Relaxed structures: Pb2SnHg2Se5

In Pb2SnHg2Se5, every Hg atom was replaced by Mg, Zn or Cd. Each began in the structure of Pb2SnHg2Se5, and the atoms and the lattice relaxed within its symmetry.

Pb2SnHg2Se5 (I4mm), unstable to distortion according to a learned potential, relaxed in PBEsol (VASP):
{"group": "I4mm", "cell": {"a": 4.182, "c": 29.459}, "sites": [["Hg", "2a", 0, 0, 0.6024], ["Hg", "2a", 0, 0, 0.7987], ["Pb", "2a", 0, 0, 0.1987], ["Pb", "2a", 0, 0, 0.3989], ["Se", "2a", 0, 0, 0.0977], ["Se", "2a", 0, 0, 0.2989], ["Se", "2a", 0, 0, 0.5033], ["Se", "2a", 0, 0, 0.6984], ["Se", "2a", 0, 0, 0.9011], ["Sn", "2a", 0, 0, 0.0017]]}

Pb2SnHg2Se5 (I4mm), unstable to distortion according to a learned potential, relaxed in N12 (VASP):
{"group": "I4mm", "cell": {"a": 4.218, "c": 29.702}, "sites": [["Hg", "2a", 0, 0, 0.6026], ["Hg", "2a", 0, 0, 0.8002], ["Pb", "2a", 0, 0, 0.1987], ["Pb", "2a", 0, 0, 0.3992], ["Se", "2a", 0, 0, 0.0969], ["Se", "2a", 0, 0, 0.2983], ["Se", "2a", 0, 0, 0.5033], ["Se", "2a", 0, 0, 0.6972], ["Se", "2a", 0, 0, 0.9009], ["Sn", "2a", 0, 0, 0.0026]]}

Pb2SnMg2Se5 (I4mm), unstable to distortion according to a learned potential, relaxed in PBEsol (VASP):
{"group": "I4mm", "cell": {"a": 4.169, "c": 29.114}, "sites": [["Mg", "2a", 0, 0, 0.6024], ["Mg", "2a", 0, 0, 0.7977], ["Pb", "2a", 0, 0, 0.2002], ["Pb", "2a", 0, 0, 0.3996], ["Se", "2a", 0, 0, 0.0991], ["Se", "2a", 0, 0, 0.2992], ["Se", "2a", 0, 0, 0.5102], ["Se", "2a", 0, 0, 0.6988], ["Se", "2a", 0, 0, 0.8889], ["Sn", "2a", 0, 0, 0.0039]]}

Pb2SnMg2Se5 (I4mm), unstable to distortion according to a learned potential, relaxed in N12 (VASP):
{"group": "I4mm", "cell": {"a": 4.18, "c": 29.323}, "sites": [["Mg", "2a", 0, 0, 0.6031], ["Mg", "2a", 0, 0, 0.7967], ["Pb", "2a", 0, 0, 0.2006], ["Pb", "2a", 0, 0, 0.3978], ["Se", "2a", 0, 0, 0.0997], ["Se", "2a", 0, 0, 0.2984], ["Se", "2a", 0, 0, 0.5131], ["Se", "2a", 0, 0, 0.6985], ["Se", "2a", 0, 0, 0.8854], ["Sn", "2a", 0, 0, 0.0067]]}

Pb2SnZn2Se5 (I4mm), unstable to distortion according to a learned potential, relaxed in PBEsol (VASP):
{"group": "I4mm", "cell": {"a": 4.149, "c": 28.464}, "sites": [["Pb", "2a", 0, 0, 0.2001], ["Pb", "2a", 0, 0, 0.3995], ["Se", "2a", 0, 0, 0.0994], ["Se", "2a", 0, 0, 0.2988], ["Se", "2a", 0, 0, 0.5164], ["Se", "2a", 0, 0, 0.6979], ["Se", "2a", 0, 0, 0.8829], ["Sn", "2a", 0, 0, 0.0045], ["Zn", "2a", 0, 0, 0.6049], ["Zn", "2a", 0, 0, 0.7957]]}

Pb2SnZn2Se5 (I4mm), unstable to distortion according to a learned potential, relaxed in N12 (VASP):
{"group": "I4mm", "cell": {"a": 4.189, "c": 28.817}, "sites": [["Pb", "2a", 0, 0, 0.1997], ["Pb", "2a", 0, 0, 0.3958], ["Se", "2a", 0, 0, 0.1006], ["Se", "2a", 0, 0, 0.2976], ["Se", "2a", 0, 0, 0.52], ["Se", "2a", 0, 0, 0.6971], ["Se", "2a", 0, 0, 0.88], ["Sn", "2a", 0, 0, 0.0083], ["Zn", "2a", 0, 0, 0.6055], ["Zn", "2a", 0, 0, 0.7954]]}

Pb2SnCd2Se5 (I4mm), unstable to distortion according to a learned potential, relaxed in PBEsol (VASP):
{"group": "I4mm", "cell": {"a": 4.184, "c": 29.302}, "sites": [["Cd", "2a", 0, 0, 0.6025], ["Cd", "2a", 0, 0, 0.7989], ["Pb", "2a", 0, 0, 0.1996], ["Pb", "2a", 0, 0, 0.3993], ["Se", "2a", 0, 0, 0.098], ["Se", "2a", 0, 0, 0.2991], ["Se", "2a", 0, 0, 0.5056], ["Se", "2a", 0, 0, 0.6993], ["Se", "2a", 0, 0, 0.8952], ["Sn", "2a", 0, 0, 0.0025]]}

Pb2SnCd2Se5 (I4mm), unstable to distortion according to a learned potential, relaxed in N12 (VASP):
{"group": "I4mm", "cell": {"a": 4.225, "c": 29.447}, "sites": [["Cd", "2a", 0, 0, 0.602], ["Cd", "2a", 0, 0, 0.799], ["Pb", "2a", 0, 0, 0.2002], ["Pb", "2a", 0, 0, 0.3985], ["Se", "2a", 0, 0, 0.0984], ["Se", "2a", 0, 0, 0.2988], ["Se", "2a", 0, 0, 0.5078], ["Se", "2a", 0, 0, 0.6981], ["Se", "2a", 0, 0, 0.8919], ["Sn", "2a", 0, 0, 0.0053]]}
